Relaxed structures: TlAlPAs

In TlAlPAs, a fraction x of the As atoms was replaced by Sb. Every composition used one cell of 12 atoms with 3 of these sites, and the atoms and the lattice relaxed.

TlAlPSb (P3m1), relaxed in PBEsol (VASP):
{"group": "P3m1", "cell": {"a": 4.3, "c": 7.029}, "sites": [["Al", "1a", 0, 0, 0.4791], ["P", "1a", 0, 0, 0.1419], ["Sb", "1b", "1/3", "2/3", 0.6112], ["Tl", "1b", "1/3", "2/3", 0.0178]]}
